Relaxed structures: SrAg2GeSi

In SrAg2GeSi, every Ag atom was replaced by Cu or Zn. Each began in the structure of SrAg2GeSi, and the atoms and the lattice relaxed within its symmetry.

SrCu2GeSi (I4mm), relaxed in PBEsol:
{"group": "I4mm", "cell": {"a": 4.165, "c": 10.013}, "sites": [["Cu", "4b", 0, 0.5, 0.2535], ["Ge", "2a", 0, 0, 0.6221], ["Si", "2a", 0, 0, 0.371], ["Sr", "2a", 0, 0, 0.9998]]}

SrCu2GeSi (I4mm), held on the lattice of SrAg2GeSi, relaxed in r2SCAN:
{"group": "I4mm", "cell": {"a": 4.422, "c": 10.647}, "sites": [["Cu", "4b", 0, 0.5, 0.2542], ["Ge", "2a", 0, 0, 0.6262], ["Si", "2a", 0, 0, 0.3656], ["Sr", "2a", 0, 0, 0.9997]]}

SrCu2GeSi (I4mm), held on the lattice of SrAg2GeSi, relaxed in PBEsol:
{"group": "I4mm", "cell": {"a": 4.377, "c": 10.521}, "sites": [["Cu", "4b", 0, 0.5, 0.2542], ["Ge", "2a", 0, 0, 0.6263], ["Si", "2a", 0, 0, 0.3658], ["Sr", "2a", 0, 0, 0.9995]]}
